PbSn5Se5S (Cm)

PbSn5Se5S was built from PbSn5Te6 (C2/m) by replacing Te by Se, then replacing 16.7% of the Se by S in an ordered pattern.

PBEsol: plane-wave DFT (VASP), gave the structure
PET-MAD-S 1.6: machine-learned potential, relaxed for itself
r2SCAN: meta-GGA DFT (VASP), relaxed for itself

Computing times, on virtual CPUs of a shared Intel Xeon server
Method | k-points | One run
PBEsol (VASP) | 4×4×4 | 3.9 min on 2 CPUs
r2SCAN (VASP) | 4×4×4 | 2.9 min on 6 CPUs
PBE0-1/3 (VASP) | 2×2×2 | 2.9 min on 16 CPUs
HSE06 (VASP) | 2×2×2 | 2.1 min on 16 CPUs
PET-MAD-S 1.6 | n/a | under 1 s on 1 CPU
One run is the wall time to compute the 12-atom cell from scratch, at fixed geometry with those k-points, plus any analysis of its bands, orbitals and charges, which differs between methods.

Spin-orbit coupling is left out of the properties listed below, though the crystal holds Pb. The formation energy's elemental references include the S8 molecule.

The crystal is monoclinic (Cm). Its primitive cell in POSCAR format:
PbSn5Se5S
1.0
3.6355 -6.3007 -0.0008
3.6355 6.3007 -0.0008
-2.4267 0 6.8566
Sn S Se Pb
5 1 5 1
Direct
0.4942 0.4942 0.5054
0.6606 0.3323 0.9974
0.3323 0.6606 0.9974
0.8436 0.1666 0.504
0.1666 0.8436 0.504
0.2551 0.2551 0.7464
0.745 0.745 0.2499
0.9137 0.5769 0.7461
0.0806 0.425 0.2528
0.425 0.0806 0.2528
0.5769 0.9137 0.7461
0.0063 0.0063 0.9977

Sn has 1 S at 2.85 to 2.92 and 5 Se at 2.95 to 3.01 Å; Pb has 1 S at 2.97 and 5 Se at 3.02 to 3.05 Å.

At 0 K, PET-MAD-S 1.6 finds no imaginary vibration at the zone centre.

Method | Band gap (eV) | Formation energy (eV/atom) | Volume per atom (Å³) | Bulk modulus (GPa)
PBEsol | n/a | −0.463 | 26.17 | n/a
PET-MAD-S 1.6 | n/a | −0.464 | 27.94 | 30
r2SCAN | 0.28 | −0.453 | 27.78 | n/a